Relaxed structures: CoPd5As

One point defect at a time was put into CoPd5As: As vacancy; Pd vacancy (11-fold site); As interstitial. The perfect cell has 28 atoms. Its lattice was held, and the atoms relaxed.

CoPd5As (P4/mmm), spin-polarized, relaxed in PBEsol:
{"group": "P4/mmm", "cell": {"a": 3.892, "c": 6.849}, "sites": [["As", "1d", 0.5, 0.5, 0.5], ["Co", "1a", 0, 0, 0], ["Pd", "1c", 0.5, 0.5, 0], ["Pd", "4i", 0, 0.5, 0.2761]]}

A neutral As vacancy in CoPd5As (P4/mmm), 28-atom cell, spin-polarized, relaxed in PBEsol:
{"group": "I4/mmm", "cell": {"a": 5.505, "c": 27.398}, "sites": [["As", "2a", 0, 0, 0], ["As", "4e", 0, 0, 0.2502], ["Co", "8g", 0, 0.5, 0.1208], ["Pd", "4e", 0, 0, 0.1226], ["Pd", "4e", 0, 0, 0.3772], ["Pd", "16m", 0.2453, 0.2453, 0.4469], ["Pd", "16m", 0.2497, 0.2497, 0.1928]]}

A neutral As vacancy in CoPd5As (P4/mmm), 28-atom cell, spin-polarized, relaxed in r2SCAN:
{"group": "I4/mmm", "cell": {"a": 5.57, "c": 27.567}, "sites": [["As", "2a", 0, 0, 0], ["As", "4e", 0, 0, 0.2501], ["Co", "8g", 0, 0.5, 0.1213], ["Pd", "4e", 0, 0, 0.1232], ["Pd", "4e", 0, 0, 0.3768], ["Pd", "16m", 0.2453, 0.2453, 0.4469], ["Pd", "16m", 0.2497, 0.2497, 0.1938]]}

A neutral Pd vacancy (11-fold site) in CoPd5As (P4/mmm), 28-atom cell, spin-polarized, relaxed in PBEsol:
27
Lattice="-3.8924 3.8924 0 -3.8924 -3.8924 0 3.8924 0 13.6988" pbc="T T T"
Co -3.892 0.013 0.02
Co -3.892 3.879 0.02
Pd -5.711 -1.946 0.07
Pd -2.073 -1.946 0.07
Pd -3.892 1.946 1.845
Pd -5.839 0 1.906
Pd -1.946 0 1.906
As -1.988 -1.946 3.376
As -1.904 1.946 3.376
Pd -3.892 -1.946 4.949
Pd -5.839 0 4.924
Pd -1.946 0 4.924
Pd -3.892 1.946 4.882
Pd -1.926 -1.946 6.829
Co -3.892 0.017 6.828
Co 0 -0.017 6.828
Pd -1.966 1.946 6.829
Pd -1.946 0 8.74
Pd 1.946 0 8.74
Pd 0 1.946 8.707
Pd 0 -1.946 8.763
As -1.979 -1.946 10.289
As -1.913 1.946 10.289
Pd 0 -1.946 11.783
Pd -1.946 0 11.847
Pd 1.946 0 11.847
Pd 0 1.946 11.91

A neutral Pd vacancy (11-fold site) in CoPd5As (P4/mmm), 28-atom cell, spin-polarized, relaxed in r2SCAN:
27
Lattice="-3.9386 3.9386 0 -3.9386 -3.9386 0 3.9386 0 13.7833" pbc="T T T"
Co -3.939 0.012 0.017
Co -3.939 3.927 0.017
Pd -5.81 -1.969 0.065
Pd -2.068 -1.969 0.065
Pd -5.908 0 1.933
Pd -1.969 0 1.933
Pd -3.939 1.969 1.876
As -1.992 -1.969 3.405
As -1.947 1.969 3.405
Pd -3.939 -1.969 4.938
Pd -5.908 0 4.944
Pd -1.969 0 4.944
Pd -3.939 1.969 4.915
Pd -1.968 -1.969 6.874
Co -3.939 0.01 6.875
Co 0 -0.01 6.875
Pd -1.971 1.969 6.874
Pd 0 -1.969 8.82
Pd -1.969 0 8.812
Pd 1.969 0 8.812
Pd 0 1.969 8.803
As -1.983 -1.969 10.351
As -1.956 1.969 10.351
Pd 0 -1.969 11.862
Pd -1.969 0 11.901
Pd 1.969 0 11.901
Pd 0 1.969 11.93

A neutral As interstitial in CoPd5As (P4/mmm), 28-atom cell, spin-polarized, relaxed in PBEsol:
29
Lattice="-3.8924 3.8924 0 -3.8924 -3.8924 0 3.8924 0 13.6988" pbc="T T T"
As -0.165 0 0.043
Pd -2.001 -1.794 0.249
Pd -2.001 1.794 0.249
Pd -3.964 -2.469 2.094
Pd -5.417 0 2.092
Pd -3.964 2.469 2.094
Pd -2.629 0 2.219
As -2.031 -1.934 3.509
As -2.031 1.934 3.509
Pd -5.966 0 4.935
Pd -4.014 -1.961 5.016
Pd -4.014 1.961 5.016
Pd -2.084 0 5.116
Pd -2.086 -2.075 6.877
Co -4.091 0 6.854
Co -0.109 0 6.891
Pd -2.086 2.075 6.877
Pd -2.162 0 8.476
Pd -0.152 -2.002 8.732
Pd -0.152 2.002 8.732
Pd 1.782 0 8.901
As -2.129 -1.839 10.364
As -2.129 1.839 10.364
Pd -0.5 0 10.5
Pd 1.841 0 11.795
Pd -0.041 -2.067 12.045
Pd -0.041 2.067 12.045
Co -2.047 0 12.503
Co -0.112 0 13.684

A neutral As interstitial in CoPd5As (P4/mmm), 28-atom cell, spin-polarized, relaxed in r2SCAN:
29
Lattice="-3.9386 3.9386 0 -3.9386 -3.9386 0 3.9386 0 13.7833" pbc="T T T"
As -0.26 0 0.069
Pd -2.008 -1.793 0.237
Pd -2.008 1.793 0.237
Pd -3.997 -2.488 2.101
Pd -5.481 0 2.073
Pd -3.997 2.488 2.101
Pd -2.643 0 2.266
As -2.043 -1.972 3.531
As -2.043 1.972 3.531
Pd -4.051 -1.983 5.031
Pd -6.023 0 4.966
Pd -4.051 1.983 5.031
Pd -2.096 0 5.122
Pd -2.111 -2.083 6.916
Co -4.131 0 6.888
Co -0.112 0 6.928
Pd -2.111 2.083 6.916
Pd -2.204 0 8.547
Pd -0.166 -2.003 8.813
Pd -0.166 2.003 8.813
Pd 1.779 0 8.935
As -2.154 -1.906 10.374
As -2.154 1.906 10.374
Pd -0.622 0 10.685
Pd 1.836 0 11.817
Pd -0.015 -2.163 12.083
Pd -0.015 2.163 12.083
Co -2.09 0 12.726
Co -0.005 0 13.775
